Relaxed structures: GeSi11

The amount of B in GeSi11 was varied, by putting it in place of one Si atom (site 4 of 6) in cells of 24 and 12 atoms. In each cell the atoms and the lattice relaxed.

B substituting for Si (site 4 of 6) in GeSi11 (P-4m2), 4.55% B, relaxed in PBE (Quantum ESPRESSO):
24
Lattice="3.8367 -3.8301 0 3.8367 3.8301 0 -3.8367 0 16.2425" pbc="T T T"
Ge 3.837 -3.793 0.111
Ge 3.837 -0.037 0.111
Si 1.918 0 1.545
Si 5.755 0 1.545
Si 1.731 -1.915 2.934
Si 2.106 1.915 2.934
Si 3.837 -1.915 4.091
B 3.837 1.915 4.089
Si 0 -0.188 5.253
Si 3.837 0.188 5.253
Si 1.918 0 6.637
Si 5.755 0 6.637
Si 1.952 -1.915 8.014
Si 1.884 1.915 8.014
Si 0 -1.915 9.361
Si 0 1.915 9.426
Si 0 -0.018 10.773
Si 3.837 0.018 10.773
Si -1.918 0 12.149
Si 1.918 0 12.149
Si 1.937 -1.915 13.533
Si 1.9 1.915 13.533
Si 0 -1.915 14.868
Si 0 1.915 14.936

B substituting for Si (site 4 of 6) in GeSi11 (P-4m2), 9.09% B, relaxed in PBE (Quantum ESPRESSO):
12
Lattice="-3.7806 0 0 0 -3.778 0 0 0 16.1237" pbc="T T T"
Ge 0 0 0.194
Si -1.89 0 1.634
Si -1.89 -1.889 3.078
B 0 -1.889 4.062
Si 0 0 5.04
Si -1.89 0 6.493
Si -1.89 -1.889 7.871
Si 0 -1.889 9.278
Si 0 0 10.669
Si -1.89 0 12.061
Si -1.89 -1.889 13.459
Si 0 -1.889 14.841
